Relaxed structures: LaAg2Zn

The outermost plane of Ag on both faces of a (11-20) film of LaAg2Zn was replaced by Li, Cu or Au. The film has 20 atoms in its cell. They relaxed, at the in-plane lattice that an earlier step gave it.

A (11-20) film of LaAg2Zn, about 11 Å thick (on the ordered crystal's own axes), relaxed in PBEsol:
20
Lattice="7.1452 0.0112 0 -1.2996 5.3344 0 0 0 22.1366" pbc="T T F"
Ag -0.61 3.572 6.511
Ag 2.233 4.435 6.511
La 1.461 1.336 6.606
Zn 5.034 1.342 6.61
La 4.384 4.009 8.742
Ag 3.575 0.96 8.835
Ag 6.493 1.724 8.835
Zn 0.812 4.004 8.774
La 1.461 1.336 11.068
Zn 5.034 1.342 11.068
Ag -0.632 3.628 11.068
Ag 2.255 4.379 11.068
Ag 3.575 0.96 13.302
Ag 6.493 1.724 13.302
Zn 0.812 4.004 13.363
La 4.384 4.009 13.394
La 1.461 1.336 15.53
Zn 5.034 1.342 15.526
Ag -0.61 3.572 15.626
Ag 2.233 4.435 15.626

A (11-20) film of LaAg2Zn, about 11 Å thick (on the ordered crystal's own axes), relaxed in r2SCAN:
20
Lattice="7.1452 0.0112 0 -1.2996 5.3344 0 0 0 22.1366" pbc="T T F"
Ag -0.63 3.576 6.403
Ag 2.253 4.431 6.403
La 1.461 1.336 6.454
Zn 5.034 1.342 6.536
Zn 0.812 4.004 8.716
La 4.384 4.009 8.696
Ag 3.55 0.963 8.778
Ag 6.518 1.721 8.778
La 1.461 1.336 11.068
Zn 5.034 1.342 11.068
Ag -0.645 3.624 11.068
Ag 2.268 4.383 11.068
Ag 3.55 0.963 13.358
Ag 6.518 1.721 13.358
Zn 0.812 4.004 13.42
La 4.384 4.009 13.44
Zn 5.034 1.342 15.601
La 1.461 1.336 15.682
Ag -0.63 3.576 15.733
Ag 2.253 4.431 15.733

A (11-20) film of LaAg2Zn, about 11 Å thick (on the ordered crystal's own axes), with Li for the outermost Ag, relaxed in PBEsol:
20
Lattice="7.1452 0.0112 0 -1.2996 5.3344 0 0 0 22.1114" pbc="T T F"
Li 6.091 3.671 6.012
Li 2.677 4.348 6.012
Zn 5.034 1.342 6.698
La 1.461 1.336 6.794
Zn 0.812 4.004 8.455
Ag 3.59 0.883 8.835
Ag 6.478 1.801 8.835
La 4.384 4.009 8.84
La 1.461 1.336 11.056
Zn 5.034 1.342 11.056
Ag -0.564 3.648 11.056
Ag 2.187 4.359 11.056
Ag 3.59 0.883 13.277
Ag 6.478 1.801 13.277
La 4.384 4.009 13.272
Zn 0.812 4.004 13.656
La 1.461 1.336 15.317
Zn 5.034 1.342 15.414
Li 6.091 3.671 16.099
Li 2.677 4.348 16.099

A (11-20) film of LaAg2Zn, about 11 Å thick (on the ordered crystal's own axes), with Li for the outermost Ag, relaxed in r2SCAN:
20
Lattice="7.1452 0.0112 0 -1.2996 5.3344 0 0 0 22.1114" pbc="T T F"
Li 5.996 3.662 5.762
Li 2.773 4.357 5.762
La 1.461 1.336 6.649
Zn 5.034 1.342 6.62
Zn 0.812 4.004 8.362
La 4.384 4.009 8.724
Ag 3.567 0.889 8.787
Ag 6.501 1.795 8.787
La 1.461 1.336 11.056
Zn 5.034 1.342 11.056
Ag -0.6 3.649 11.056
Ag 2.223 4.358 11.056
Ag 3.567 0.889 13.324
Ag 6.501 1.795 13.324
La 4.384 4.009 13.388
Zn 0.812 4.004 13.75
La 1.461 1.336 15.462
Zn 5.034 1.342 15.491
Li 5.996 3.662 16.349
Li 2.773 4.357 16.349

A (11-20) film of LaAg2Zn, about 11 Å thick (on the ordered crystal's own axes), with Cu for the outermost Ag, relaxed in PBEsol:
20
Lattice="7.1452 0.0112 0 -1.2996 5.3344 0 0 0 22.1114" pbc="T T F"
La 1.461 1.336 6.585
Zn 5.034 1.342 6.611
Cu -0.395 3.496 6.758
Cu 2.018 4.512 6.758
La 4.384 4.009 8.613
Ag 3.585 0.964 8.827
Ag 6.483 1.72 8.827
Zn 0.812 4.004 8.847
La 1.461 1.336 11.056
Zn 5.034 1.342 11.056
Ag -0.686 3.634 11.056
Ag 2.309 4.373 11.056
Ag 3.585 0.964 13.284
Ag 6.483 1.72 13.284
Zn 0.812 4.004 13.264
La 4.384 4.009 13.498
Cu -0.395 3.496 15.353
Cu 2.018 4.512 15.353
La 1.461 1.336 15.526
Zn 5.034 1.342 15.5

A (11-20) film of LaAg2Zn, about 11 Å thick (on the ordered crystal's own axes), with Cu for the outermost Ag, relaxed in r2SCAN:
20
Lattice="7.1452 0.0112 0 -1.2996 5.3344 0 0 0 22.1114" pbc="T T F"
La 1.461 1.336 6.432
Zn 5.034 1.342 6.534
Cu -0.388 3.487 6.688
Cu 2.011 4.52 6.688
La 4.384 4.009 8.553
Ag 3.567 0.969 8.779
Ag 6.501 1.715 8.779
Zn 0.812 4.004 8.8
La 1.461 1.336 11.056
Zn 5.034 1.342 11.056
Ag -0.696 3.632 11.056
Ag 2.319 4.375 11.056
Ag 3.567 0.969 13.332
Ag 6.501 1.715 13.332
Zn 0.812 4.004 13.312
La 4.384 4.009 13.558
Cu -0.388 3.487 15.424
Cu 2.011 4.52 15.424
Zn 5.034 1.342 15.577
La 1.461 1.336 15.679

A (11-20) film of LaAg2Zn, about 11 Å thick (on the ordered crystal's own axes), with Au for the outermost Ag, relaxed in PBEsol:
20
Lattice="7.1452 0.0112 0 -1.2996 5.3344 0 0 0 22.1114" pbc="T T F"
La 1.461 1.336 6.52
Zn 5.034 1.342 6.573
Au -0.598 3.542 6.564
Au 2.221 4.465 6.564
La 4.384 4.009 8.632
Ag 3.57 0.993 8.84
Ag 6.498 1.691 8.84
Zn 0.812 4.004 8.808
La 1.461 1.336 11.056
Zn 5.034 1.342 11.056
Ag -0.665 3.629 11.056
Ag 2.288 4.378 11.056
Ag 3.57 0.993 13.272
Ag 6.498 1.691 13.272
Zn 0.812 4.004 13.304
La 4.384 4.009 13.48
Zn 5.034 1.342 15.538
Au -0.598 3.542 15.547
Au 2.221 4.465 15.547
La 1.461 1.336 15.591

A (11-20) film of LaAg2Zn, about 11 Å thick (on the ordered crystal's own axes), with Au for the outermost Ag, relaxed in r2SCAN:
20
Lattice="7.1452 0.0112 0 -1.2996 5.3344 0 0 0 22.1114" pbc="T T F"
La 1.461 1.336 6.383
Zn 5.034 1.342 6.492
Au -0.618 3.543 6.466
Au 2.241 4.464 6.466
La 4.384 4.009 8.58
Zn 0.812 4.004 8.749
Ag 3.55 0.994 8.793
Ag 6.518 1.69 8.793
La 1.461 1.336 11.056
Zn 5.034 1.342 11.056
Ag -0.679 3.63 11.056
Ag 2.302 4.377 11.056
Ag 3.55 0.994 13.319
Ag 6.518 1.69 13.319
Zn 0.812 4.004 13.362
La 4.384 4.009 13.532
Zn 5.034 1.342 15.62
Au -0.618 3.543 15.646
Au 2.241 4.464 15.646
La 1.461 1.336 15.729
